Magnetic moments of Sr2Mn6O13 (C2/m)

The starting structure is that of Ba2Ti6O13 (C2/m), with Ti replaced by Mn, and Ba replaced by Sr.

VASP relaxed the atoms and the lattice in PBE+U, with PBE PAW potentials (O, Mn_pv, Sr_sv), a 520 eV cutoff, Gaussian smearing of 0.05 eV, U = 3.9 eV on Mn d and 6×6×3 k-points along the computed cell's own vectors. r2SCAN was run once at that geometry, with no U, from the same starting spins. The spins are collinear and spin–orbit coupling is left out, so no moment has an orbital part. An atom's moment is the part within a sphere round it, so the atoms' moments needn't add up to the cell's. In a test, such moments on V to Ni lay typically 0.2 to 0.4 μB from measured ordered moments. In a test, a search of spin orders like the one below ended with antiparallel spins for three in four known antiferromagnets, and with parallel ones for seven in eight ferromagnets.

Computing times, on virtual CPUs of a shared Intel Xeon server
Method | k-points | Work | Runs | Total CPU time
PBE+U (VASP) | 6×6×3 | 1 cell of 21 atoms, relaxed | 6 | 5 h
r2SCAN (VASP) | 6×6×3 | 1 cell of 21 atoms, fixed geometry | 1 | 81 min
A total includes any relaxation, mostly from another method's geometry, and further runs for band edges, spin states, other properties or references, whose cells and meshes can differ.

In a metal, r2SCAN tends to overstate moments. The PBE+U formation energy is against the pure elements, each relaxed by the same method but with no U on Mn. It includes the fitted corrections of Wang et al. (2021) that the Materials Project uses: −0.687 eV for each O and −1.668 eV for each Mn. In a test on known compounds, such values lay typically 0.05 eV per atom from measured enthalpies, and over 0.18 in one case of ten. It doesn't show whether the crystal is stable against other compounds.

The crystal is monoclinic, C2/m (No. 12), with a = 14.728 Å, b = 3.955 Å, c = 8.902 Å, β = 98.4°. These and the sites are of the conventional cell, and the computed one has 21 atoms.

Element | Site | Position | Spin moment in PBE+U (μB) | Spin moment in r2SCAN (μB)
O | 2b | 0, 1/2, 0 | −0.02 | 0.07
O | 4i | 0.5682, 0, 0.2909 | −0.09 | 0.00
O | 4i | 0.3740, 0, 0.3834 | −0.10 | 0.00
O | 4i | 0.3441, 0, 0.0973 | −0.06 | 0.04
O | 4i | 0.2032, 0, 0.4281 | −0.14 | −0.06
O | 4i | 0.1401, 0, 0.1126 | −0.10 | −0.01
O | 4i | 0.7398, 0, 0.2429 | −0.14 | −0.05
Mn | 4i | 0.3256, 0, 0.5655 | 3.52 | 3.27
Mn | 4i | 0.2626, 0, 0.2363 | 3.50 | 3.25
Mn | 4i | 0.6212, 0, 0.1015 | 3.44 | 3.22
Sr | 4i | 0.0495, 0, 0.7824 | 0.01 | 0.01

Net spin moment of the 21-atom cell: PBE+U gives 20.00 μB, r2SCAN gives 20.00 μB
Formation energy: PBE+U gives −2.173 eV/atom
Volume: PBE+U gives 12.21 Å³ per atom

In PBE+U the state given has parallel spins, and no gap or one of under 0.1 eV. Its spins started with sizes of 5 μB on Mn. The crystal was first relaxed from a start with parallel spins, and two other patterns of signs were then tried at that geometry. The first state is the one given. The nearest other had antiparallel spins that cancel, and lay 35 meV per atom of Mn above it. An order that wasn't tried may lie lower. The relaxation kept the symmetry of the atoms and their starting spins. Any distortions of under 0.02 Å were then averaged out.